Relaxed structures: Ca2HfZrS6

Hydrostatic pressure was applied to Ca2HfZrS6. The atoms and the lattice relaxed at each pressure.

Ca2HfZrS6 (R3), at 2 GPa, relaxed in PBE (GPAW):
{"group": "R3", "cell": {"a": 6.736, "c": 17.753}, "sites": [["Ca", "3a", 0, 0, 0.0998], ["Ca", "3a", 0, 0, 0.9003], ["Hf", "3a", 0, 0, 0.5955], ["S", "9b", 0.0052, 0.3358, 0.3334], ["S", "9b", 0.0489, 0.6672, 0.1671], ["Zr", "3a", 0, 0, 0.403]]}

Ca2HfZrS6 (R3), at 4 GPa, relaxed in PBE (GPAW):
{"group": "R3", "cell": {"a": 6.682, "c": 17.598}, "sites": [["Ca", "3a", 0, 0, 0.0995], ["Ca", "3a", 0, 0, 0.9004], ["Hf", "3a", 0, 0, 0.4044], ["S", "9b", 0.0006, 0.7138, 0.4996], ["S", "9b", 0.0015, 0.3308, 0.3332], ["Zr", "3a", 0, 0, 0.5971]]}

Ca2HfZrS6 (R3), at 8 GPa, relaxed in PBE (GPAW):
{"group": "R3", "cell": {"a": 6.59, "c": 17.32}, "sites": [["Ca", "3a", 0, 0, 0.0992], ["Ca", "3a", 0, 0, 0.9006], ["Hf", "3a", 0, 0, 0.4043], ["S", "9b", 0.0003, 0.7106, 0.4997], ["S", "9b", 0.0028, 0.3356, 0.9998], ["Zr", "3a", 0, 0, 0.5974]]}
